Computed properties of Y4Ga2Al (R-3m)

This crystal was derived from Ca4Ga2Al (R-3m) by replacing Ca by Y.

Method
The geometry is from r2SCAN (our DFT code, 500 eV cutoff) under symmetry constraints. Values from the hybrid HSE06 (our DFT code), PBEsol (our DFT code) and the machine-learned potential SevenNet-0 follow a separate relaxation.

Computing times, on virtual CPUs of a shared AMD EPYC server
Method | k-points | One run
r2SCAN (our DFT code) | 9×9×9 | 65 s on 1 CPU
PBEsol (our DFT code) | 9×9×9 | 38 s on 1 CPU
r2SCAN+SOC (our DFT code) | 9×9×9 | 73 s on 2 CPUs
HSE06 (our DFT code) | 7×7×7 | 41 s on 8 CPUs
SevenNet-0 | n/a | under 1 s on 1 CPU
One run is the wall time to compute the 7-atom cell from scratch, at fixed geometry with those k-points, plus any analysis of its bands, orbitals and charges, which differs between methods.

HSE06 tends to make a metal's bands too wide and its moments too large, so a GGA is often nearer to measurement. The density of states is a broadened average over interpolated bands, and can be 20% or more from the value at the Fermi level itself.

Structure
{"space_group": "R-3m (No. 166, hexagonal axes)", "abc_angstrom": [5.008, 5.008, 24.609], "angles": [90, 90, 120], "sites": [["Al", "3a", 0, 0, 0], ["Y", "6c", 0, 0, 0.1278], ["Y", "6c", 0, 0, 0.3795], ["Ga", "6c", 0, 0, 0.2484]]}

Stability
At 0 K, r2SCAN finds no imaginary vibration in a supercell of 56 atoms.

Properties
Property | r2SCAN | HSE06 | PBEsol | SevenNet-0
Formation energy (eV/atom) | −0.471 | −0.475 | −0.430 | −0.467
Volume per atom (Å³) | 25.46 | 25.55 | 24.46 | 26.40
Bulk modulus (GPa) | n/a | n/a | 58 | 54
Density of states at E_F (states/eV per atom) | 0.85 | 0.75 | 0.88 | n/a
Shear modulus (GPa) | n/a | n/a | 21 | 14
Debye temperature from elasticity (K) | n/a | n/a | 232 | 197
Highest phonon at Γ (cm⁻¹) | n/a | 232 | 239 | 207

It has no band gap in r2SCAN, and the states at the Fermi level are mainly Y d. It has none in HSE06 either. r2SCAN-L in the program VASP has no result, as it failed a test of convergence.